Relaxed structures: Pt5SnP

In Pt5SnP, every Sn atom was replaced by Ge or Pb. Each began in the structure of Pt5SnP, and the atoms and the lattice relaxed within its symmetry.

Pt5SnP (P4/mmm), relaxed in r2SCAN (our DFT code):
{"group": "P4/mmm", "cell": {"a": 3.955, "c": 7.111}, "sites": [["P", "1b", 0, 0, 0.5], ["Pt", "1a", 0, 0, 0], ["Pt", "4i", 0, 0.5, 0.2999], ["Sn", "1c", 0.5, 0.5, 0]]}

Pt5SnP (P4/mmm), relaxed in PBEsol (our DFT code):
{"group": "P4/mmm", "cell": {"a": 3.94, "c": 7.065}, "sites": [["P", "1b", 0, 0, 0.5], ["Pt", "1a", 0, 0, 0], ["Pt", "4i", 0, 0.5, 0.2996], ["Sn", "1c", 0.5, 0.5, 0]]}

Pt5SnP (P4/mmm), relaxed in GAM (VASP):
{"group": "P4/mmm", "cell": {"a": 3.971, "c": 7.085}, "sites": [["P", "1b", 0, 0, 0.5], ["Pt", "1a", 0, 0, 0], ["Pt", "4i", 0, 0.5, 0.3039], ["Sn", "1c", 0.5, 0.5, 0]]}

Pt5SnP (P4/mmm), relaxed in r2SCAN+rVV10 (our DFT code):
{"group": "P4/mmm", "cell": {"a": 3.942, "c": 7.078}, "sites": [["P", "1b", 0, 0, 0.5], ["Pt", "1a", 0, 0, 0], ["Pt", "4i", 0, 0.5, 0.2994], ["Sn", "1c", 0.5, 0.5, 0]]}

Pt5GeP (P4/mmm), unstable to distortion according to a learned potential, relaxed in PBEsol (our DFT code):
{"group": "P4/mmm", "cell": {"a": 3.889, "c": 6.99}, "sites": [["Ge", "1c", 0.5, 0.5, 0], ["P", "1b", 0, 0, 0.5], ["Pt", "1a", 0, 0, 0], ["Pt", "4i", 0, 0.5, 0.2946]]}

Pt5GeP (P4/mmm), unstable to distortion according to a learned potential, relaxed in GAM (VASP):
{"group": "P4/mmm", "cell": {"a": 3.913, "c": 6.98}, "sites": [["Ge", "1c", 0.5, 0.5, 0], ["P", "1b", 0, 0, 0.5], ["Pt", "1a", 0, 0, 0], ["Pt", "4i", 0, 0.5, 0.2991]]}

Pt5GeP (P4/mmm), unstable to distortion according to a learned potential, relaxed in r2SCAN+rVV10 (our DFT code):
{"group": "P4/mmm", "cell": {"a": 3.886, "c": 7.019}, "sites": [["Ge", "1c", 0.5, 0.5, 0], ["P", "1b", 0, 0, 0.5], ["Pt", "1a", 0, 0, 0], ["Pt", "4i", 0, 0.5, 0.295]]}

Pt5PbP (P4/mmm), relaxed in PBEsol (our DFT code):
{"group": "P4/mmm", "cell": {"a": 3.961, "c": 7.213}, "sites": [["P", "1b", 0, 0, 0.5], ["Pb", "1c", 0.5, 0.5, 0], ["Pt", "1a", 0, 0, 0], ["Pt", "4i", 0, 0.5, 0.3063]]}

Pt5PbP (P4/mmm), relaxed in GAM (VASP):
{"group": "P4/mmm", "cell": {"a": 4.0, "c": 7.271}, "sites": [["P", "1b", 0, 0, 0.5], ["Pb", "1c", 0.5, 0.5, 0], ["Pt", "1a", 0, 0, 0], ["Pt", "4i", 0, 0.5, 0.3106]]}

Pt5PbP (P4/mmm), relaxed in r2SCAN+rVV10 (our DFT code):
{"group": "P4/mmm", "cell": {"a": 3.961, "c": 7.245}, "sites": [["P", "1b", 0, 0, 0.5], ["Pb", "1c", 0.5, 0.5, 0], ["Pt", "1a", 0, 0, 0], ["Pt", "4i", 0, 0.5, 0.3067]]}

Pt5GeP (P4/mmm), held on the lattice of Pt5SnP, relaxed in r2SCAN (our DFT code):
{"group": "P4/mmm", "cell": {"a": 3.954, "c": 7.112}, "sites": [["Ge", "1c", 0.5, 0.5, 0], ["P", "1b", 0, 0, 0.5], ["Pt", "1a", 0, 0, 0], ["Pt", "4i", 0, 0.5, 0.2961]]}

Pt5GeP (P4/mmm), held on the lattice of Pt5SnP, relaxed in PBEsol (our DFT code):
{"group": "P4/mmm", "cell": {"a": 3.94, "c": 7.066}, "sites": [["Ge", "1c", 0.5, 0.5, 0], ["P", "1b", 0, 0, 0.5], ["Pt", "1a", 0, 0, 0], ["Pt", "4i", 0, 0.5, 0.2953]]}

Pt5GeP (P4/mmm), held on the lattice of Pt5SnP, relaxed in GAM (VASP):
{"group": "P4/mmm", "cell": {"a": 3.971, "c": 7.085}, "sites": [["Ge", "1c", 0.5, 0.5, 0], ["P", "1b", 0, 0, 0.5], ["Pt", "1a", 0, 0, 0], ["Pt", "4i", 0, 0.5, 0.3007]]}

Pt5GeP (P4/mmm), held on the lattice of Pt5SnP, relaxed in r2SCAN+rVV10 (our DFT code):
{"group": "P4/mmm", "cell": {"a": 3.942, "c": 7.077}, "sites": [["Ge", "1c", 0.5, 0.5, 0], ["P", "1b", 0, 0, 0.5], ["Pt", "1a", 0, 0, 0], ["Pt", "4i", 0, 0.5, 0.2955]]}
